Trigonal Y3AlO6 from first principles

This crystal was built from Sc2O3 (R-3c) by replacing 25% of the Sc by Al in an ordered pattern, then replacing Sc by Y.

Our DFT code relaxed the cell in PBEsol, with our DFT code's soft PAW datasets, plane waves to 420 eV, Gaussian smearing of 0.02 eV. That geometry also served for the hybrid HSE06 (VASP). A copy was also relaxed with the machine-learned potential MACE-MPA-0.

Computing times, on virtual CPUs of a shared Intel Xeon (Granite Rapids) server
Method | k-points | One run
PBEsol (our DFT code) | 6×6×6 | 52 s on 1 CPU
r2SCAN (our DFT code) | 6×6×6 | 39 s on 1 CPU
HSE06 (VASP) | 3×3×3 | not given
MACE-MPA-0 | n/a | under 1 s on 1 CPU
One run is the wall time to compute the 10-atom cell from scratch, at fixed geometry with those k-points, plus any analysis of its bands, orbitals and charges, which differs between methods.

The crystal is trigonal (R3). Its primitive cell in POSCAR format:
Y3AlO6
1.0
0 3.1871 -4.726
2.7601 -1.5936 -4.726
-2.7601 -1.5936 -4.726
O Al Y
6 1 3
Direct
0.4971 0.0445 0.7353
0.1933 0.5887 0.9675
0.9675 0.1933 0.5887
0.0445 0.7353 0.4971
0.7353 0.4971 0.0445
0.5887 0.9675 0.1933
0.8491 0.8491 0.8491
0.6315 0.6315 0.6315
0.3575 0.3575 0.3575
0.1354 0.1354 0.1354

Y has 6 O at 2.16 to 2.38 Å; Al has 6 O at 1.94 to 1.98 Å.

Property | PBEsol | HSE06 | MACE-MPA-0
Band gap (eV) | 4.58 | 6.31 | n/a
Formation energy (eV/atom) | −3.406 | n/a | −3.464
Volume per atom (Å³) | 12.47 | n/a | 13.01
Bulk modulus (GPa) | 153 | n/a | 151
Harmonic-mean electron mass (m_e) | 0.537 | n/a | n/a
Shear modulus (GPa) | 70 | n/a | 68

In PBEsol the gap is indirect; the valence edge is mainly O p; the conduction edge is mainly Y s and Y d.

At 0 K, PBEsol finds no imaginary vibration at the zone centre.